PrFe6Ge6 (Cmcm)

The starting structure is that of HoFe6Ge6 (Cmcm), with Ho replaced by Pr.

Method
VASP relaxed the atoms and the lattice in PBE, with PBE PAW potentials (Fe_pv, Ge_d, Pr_3), a 520 eV cutoff, Gaussian smearing of 0.1 eV and 4×4×5 k-points along the computed cell's own vectors. The spins are collinear and spin–orbit coupling is left out, so no moment has an orbital part. An atom's moment is the part within a sphere round it, so the atoms' moments needn't add up to the cell's. In a test, such moments on V to Ni lay typically 0.2 to 0.4 μB from measured ordered moments. In a test, a search of spin orders like the one below ended with antiparallel spins for three in four known antiferromagnets, and with parallel ones for seven in eight ferromagnets.

Computing times, on virtual CPUs of a shared server
Method | k-points | Work | Runs | Total CPU time
PBE (VASP) | 4×4×5 | 1 cell of 26 atoms, relaxed | 4 | 9.8 h
A total includes any relaxation, mostly from another method's geometry, and further runs for band edges, spin states, other properties or references, whose cells and meshes can differ.

The 4f electrons of Pr are frozen in the core, as in Pr³⁺, so no computed moment includes theirs. By Hund's rules the free ion has 3.2 μB, from spin and orbit together, and a crystal's field can lower that. The PBE formation energy is against the pure elements, each relaxed by the same method, and has no fitted corrections. In a test on known compounds, such values lay typically 0.05 eV per atom from measured enthalpies, and over 0.18 in one case of ten. It doesn't show whether the crystal is stable against other compounds.

Structure
The crystal is orthorhombic (Cmcm). Its 26-atom cell in extended XYZ format, in Å:
26
Lattice="4.1251 -8.9366 0 4.1251 8.9366 0 0 0 5.153" pbc="T T T"
Fe 2.063 -4.468 2.577
Fe 2.063 4.468 2.577
Fe 2.063 -4.468 0
Fe 2.063 4.468 0
Fe 6.179 0 2.577
Fe 6.179 0 0
Fe 2.071 0 2.577
Fe 2.071 0 0
Fe 6.177 2.231 3.865
Fe 6.177 -2.231 1.288
Fe 2.073 -2.231 1.288
Fe 2.073 2.231 3.865
Ge 4.125 -8.192 3.865
Ge 4.125 8.192 1.288
Ge 4.125 0.716 3.865
Ge 4.125 -0.716 1.288
Ge 4.125 -5.097 3.865
Ge 4.125 5.097 1.288
Ge 4.125 3.617 3.865
Ge 4.125 -3.617 1.288
Ge 5.37 2.213 1.288
Ge 5.37 -2.213 3.865
Ge 2.88 -2.213 3.865
Ge 2.88 2.213 1.288
Pr 4.125 -6.645 1.288
Pr 4.125 6.645 3.865

Spin moments in μB, without the 4f electrons of Pr, in the same order of atoms:
PBE: 2.07 2.07 2.07 2.07 2.06 2.06 2.06 2.06 2.09 2.09 2.09 2.09 −0.07 −0.07 −0.07 −0.07 −0.07 −0.07 −0.07 −0.07 −0.06 −0.06 −0.06 −0.06 −0.08 −0.08

Results
Property | Method and value
Net spin moment of the 26-atom cell, without the 4f electrons of Pr | PBE gives 23.45 μB
Formation energy | PBE gives −0.232 eV/atom
Volume | PBE gives 14.61 Å³ per atom

In PBE the state given has parallel spins, and no gap or one of under 0.1 eV. Its spins started with sizes of 3 μB on Fe. The crystal was first relaxed from a start with parallel spins, and two other patterns of signs were then tried at that geometry. The first state is the one given. The nearest other had antiparallel spins that don't cancel, with a net moment of 19.19 μB for this cell, and lay 34 meV per atom of Fe above it. An order that wasn't tried may lie lower. The relaxation kept the symmetry of the atoms and their starting spins. Any distortions of under 0.02 Å were then averaged out.